Hf2Sn2Te5S3 (P1)

Hf2Sn2Te5S3 was derived from HfSnS4 (P-1) by replacing 62.5% of the S by Te in an ordered pattern.

How was it computed?
We optimised the atoms and lattice with plane-wave r2SCAN+D3(BJ) in our DFT code. We then ran the hybrid HSE06+D3(BJ) (our DFT code) and the hybrid HSE12s (our DFT code) on the result. For comparison we relaxed it with rVV10 (our DFT code).

Computing times, on virtual CPUs of a shared Intel Xeon server
Method | k-points | One run
r2SCAN+D3(BJ) (our DFT code) | 6×5×5 | 7.7 min on 16 CPUs
r2SCAN+D3(BJ) (VASP) | 6×5×5 | not given
rVV10 (our DFT code) | 6×5×5 | 3.4 min on 6 CPUs
r2SCAN (our DFT code) | 6×5×5 | 7 min on 4 CPUs
HSE12s (our DFT code) | 6×5×5 | 14 min on 12 CPUs
HSE06+D3(BJ) (our DFT code) | 6×5×5 | 6.8 min on 12 CPUs
One run is the wall time to compute the 12-atom cell from scratch, at fixed geometry with those k-points, plus any analysis of its bands, orbitals and charges, which differs between methods.

An atom moved by 1.0 Å as the cell relaxed, so its bonds may not be those that it was built with. Spin-orbit coupling is left out of the properties listed below, though the crystal holds Te. The formation energy's elemental references include the S8 molecule. HSE12s is a refit of the screened hybrid HSE06, with more exact exchange of half the range. The density of states is a broadened average over interpolated bands, and can be 20% or more from the value at the Fermi level itself.

Where are the atoms?
The crystal is triclinic (P1). Its primitive cell in POSCAR format:
Hf2Sn2Te5S3
1.0
1.3239 0.7085 -6.5813
7.5151 -0.2539 0.2819
3.9922 -7.3566 -0.0498
Te S Sn Hf
5 3 2 2
Direct
0.7101 0.169 0.6697
0.7619 0.8005 0.6431
0.2974 0.768 0.3207
0.295 0.7745 0.8917
0.7048 0.2248 0.1213
0.193 0.2935 0.3488
0.1709 0.3147 0.8619
0.792 0.7149 0.1228
0.9556 0.5163 0.4602
0.135 0.9281 0.5328
0.9875 0.021 0.9957
0.997 0.4747 0.0313

What does the calculation predict?
Property | Method and value
Band gap (eV) | r2SCAN+D3(BJ) gives 0.06, HSE06+D3(BJ) gives 0.27, rVV10 gives 0.00, HSE12s gives 0.22
Formation energy (eV/atom) | r2SCAN+D3(BJ) gives −0.762, rVV10 gives −0.649
Volume per atom (Å³) | r2SCAN+D3(BJ) gives 30.08, rVV10 gives 30.92
Density of states within 0.4 eV of E_F (states/eV per atom) | rVV10 gives 0.18